Relaxed structures: AgCuIn

Biaxial strain was applied to AgCuIn in the (001) plane. Positive strain is tensile. Indices refer to the conventional cell of the ordered crystal (Cm). The atoms and the rest of the lattice relaxed, so that the only stress is the imposed one.

AgCuIn (Cm), +1% biaxial strain in the (001) plane, relaxed in PBEsol:
{"group": "Cm", "cell": {"a": 13.572, "b": 4.512, "c": 7.867, "beta": 124.87}, "sites": [["Ag", "2a", 0.0039, 0, 0.0114], ["Ag", "2a", 0.0975, 0, 0.761], ["Ag", "2a", 0.2477, 0.5, 0.7505], ["Ag", "2a", 0.489, 0, 0.483], ["Cu", "2a", 0.0971, 0.5, 0.2719], ["Cu", "2a", 0.2501, 0, 0.244], ["Cu", "2a", 0.4023, 0.5, 0.2361], ["Cu", "2a", 0.4055, 0, 0.7358], ["In", "2a", 0.1518, 0.5, 0.0025], ["In", "2a", 0.1521, 0, 0.4711], ["In", "2a", 0.3449, 0.5, 0.5069], ["In", "2a", 0.3582, 0, 0.0258]]}

AgCuIn (Cm), +2% biaxial strain in the (001) plane, relaxed in PBEsol:
{"group": "Cm", "cell": {"a": 13.487, "b": 4.557, "c": 7.798, "beta": 124.34}, "sites": [["Ag", "2a", 0.0031, 0, 0.9979], ["Ag", "2a", 0.0988, 0, 0.4345], ["Ag", "2a", 0.2472, 0.5, 0.7436], ["Ag", "2a", 0.4893, 0, 0.4937], ["Cu", "2a", 0.0972, 0.5, 0.9206], ["Cu", "2a", 0.2503, 0, 0.2554], ["Cu", "2a", 0.4025, 0.5, 0.5702], ["Cu", "2a", 0.4042, 0, 0.076], ["In", "2a", 0.1512, 0.5, 0.3001], ["In", "2a", 0.1521, 0, 0.8332], ["In", "2a", 0.3455, 0.5, 0.1833], ["In", "2a", 0.3586, 0, 0.6916]]}

AgCuIn (Cm), +3% biaxial strain in the (001) plane, relaxed in PBEsol:
{"group": "Cm", "cell": {"a": 13.305, "b": 4.602, "c": 7.749, "beta": 123.17}, "sites": [["Ag", "2a", 0.0024, 0, 0.9992], ["Ag", "2a", 0.1, 0, 0.4351], ["Ag", "2a", 0.2468, 0.5, 0.7423], ["Ag", "2a", 0.4896, 0, 0.4927], ["Cu", "2a", 0.0974, 0.5, 0.9194], ["Cu", "2a", 0.2505, 0, 0.2543], ["Cu", "2a", 0.4028, 0.5, 0.5715], ["Cu", "2a", 0.403, 0, 0.0767], ["In", "2a", 0.1506, 0.5, 0.2992], ["In", "2a", 0.1522, 0, 0.8334], ["In", "2a", 0.3461, 0.5, 0.1837], ["In", "2a", 0.3588, 0, 0.6924]]}

AgCuIn (Cm), +3% biaxial strain in the (001) plane, other dimensions held, relaxed in PBEsol:
{"group": "Cm", "cell": {"a": 13.84, "b": 4.602, "c": 8.0, "beta": 124.98}, "sites": [["Ag", "2a", 0.0044, 0, 0.0129], ["Ag", "2a", 0.0999, 0, 0.764], ["Ag", "2a", 0.2478, 0.5, 0.7508], ["Ag", "2a", 0.4885, 0, 0.4821], ["Cu", "2a", 0.1003, 0.5, 0.2766], ["Cu", "2a", 0.2502, 0, 0.2434], ["Cu", "2a", 0.3984, 0.5, 0.2316], ["Cu", "2a", 0.403, 0, 0.7319], ["In", "2a", 0.1493, 0.5, 0.0009], ["In", "2a", 0.1499, 0, 0.4696], ["In", "2a", 0.3471, 0.5, 0.5088], ["In", "2a", 0.3611, 0, 0.0275]]}
